Hf2SiN4 (Cc)

Hf2SiN4 was built from Ge2SiN4 (Cc; itself made from Ge3N4 by substitution) by replacing Ge by Hf.

Method
We optimised the atoms and lattice with plane-wave PBE in Quantum ESPRESSO, keeping the symmetry. We then ran the hybrid HSE06@PBE (GPAW) and PBEsol (VASP) on the result. For comparison we relaxed it with the machine-learned potential SevenNet-0.

Computing times, on virtual CPUs of a shared server
Method | k-points | One run
PBE (Quantum ESPRESSO) | 6×6×6 | 4.2 min on 8 CPUs
PBEsol (VASP) | 6×6×6 | not given
HSE06@PBE (GPAW) | 4×4×4 | not given
SevenNet-0 | n/a | under 1 s on 1 CPU
One run is the wall time to compute the 14-atom cell from scratch, at fixed geometry with those k-points, plus any analysis of its bands, orbitals and charges, which differs between methods.

The HSE06@PBE k-mesh misses a band edge, which was reached by a step of 0.08 eV along the PBE bands. In PBEsol, the conduction edge lies off the points of symmetry and was only roughly located, which at times puts the electron mass 10% or more off.

Structure
data_Hf2SiN4
_symmetry_space_group_name_H-M 'Cc'
_symmetry_Int_Tables_number 9
_cell_length_a 6.756
_cell_length_b 10.481
_cell_length_c 5.765
_cell_angle_alpha 90
_cell_angle_beta 125.41
_cell_angle_gamma 90
loop_
_atom_site_label
_atom_site_fract_x
_atom_site_fract_y
_atom_site_fract_z
N1 0.1564 0.2548 0.3826
N2 0.2314 0.232 0.9592
N3 0.0234 0.5247 0.1624
N4 0.0771 0.0069 0.0951
Si1 0.2195 0.0675 0.9274
Hf1 0.3206 0.6395 0.2526
Hf2 0.4716 0.1622 0.4707

Si has 4 N at 1.73 to 1.83 Å.

Properties
Property | Method and value
Band gap (eV) | PBE gives 2.34, HSE06@PBE gives 3.56, PBEsol gives 2.24
Formation energy (eV/atom) | PBE gives −1.323, SevenNet-0 gives −1.397
Volume per atom (Å³) | PBE gives 11.88, SevenNet-0 gives 11.81
Bulk modulus (GPa) | SevenNet-0 gives 169
Harmonic-mean electron mass (m_e) | PBEsol gives 1.474
Harmonic-mean hole mass (m_e) | PBEsol gives 2.07

In PBE the gap is indirect; the valence edge is mainly N p; the conduction edge is mainly Hf d.

Stability
At 0 K, SevenNet-0 finds no imaginary vibration at the zone centre.